Relaxed structures: HfMoN2O2

Films of HfMoN2O2 were cut with (001) or (110) faces. Each has the bulk's composition, and bare surfaces. Indices refer to the conventional cell of the ordered crystal (C2/m). The in-plane lattice was held at the bulk's, and all atoms relaxed.

The (001) surface of HfMoN2O2 (C2/m), 13.0 Å film, relaxed in r2SCAN (VASP):
24
Lattice="3.9153 0 0 -1.9576 6.4753 0 0 0 25.8118" pbc="T T F"
O 1.958 2.619 6.296
Mo 1.958 2.883 7.955
O 0 3.174 8.212
N 1.958 4.858 8.33
Hf 0 5.433 8.575
N 1.958 1.124 8.762
N 0 5.382 10.554
O 0 0.852 10.822
Mo 1.958 1.358 10.768
N 1.958 3.065 10.79
Hf 1.958 5.179 11.251
O 1.958 0.88 12.644
O 1.958 5.015 13.168
Hf 1.958 0.716 14.561
N 1.958 2.83 15.022
Mo 1.958 4.537 15.044
O 0 5.043 14.99
N 0 0.513 15.258
N 1.958 4.771 17.05
Hf 0 0.462 17.237
N 1.958 1.037 17.482
O 0 2.722 17.599
Mo 1.958 3.012 17.857
O 1.958 3.277 19.516

The (001) surface of HfMoN2O2 (C2/m), 13.0 Å film, relaxed in PBEsol (VASP):
24
Lattice="3.9091 0 0 -1.9545 6.4593 0 0 0 25.8118" pbc="T T F"
O 1.955 2.697 6.382
Mo 1.955 2.889 8.056
O 0 3.178 8.269
N 1.955 4.843 8.536
Hf 0 5.438 8.621
N 1.955 1.111 8.776
N 0 5.409 10.592
O 0 0.854 10.83
Mo 1.955 1.323 10.805
N 1.955 3.04 10.795
Hf 1.955 5.138 11.211
O 1.955 0.899 12.67
O 1.955 4.981 13.142
Hf 1.955 0.743 14.601
N 1.955 2.841 15.017
Mo 1.955 4.558 15.007
O 0 5.027 14.982
N 0 0.471 15.22
N 1.955 4.77 17.036
Hf 0 0.443 17.191
N 1.955 1.038 17.276
O 0 2.703 17.543
Mo 1.955 2.992 17.755
O 1.955 3.184 19.43
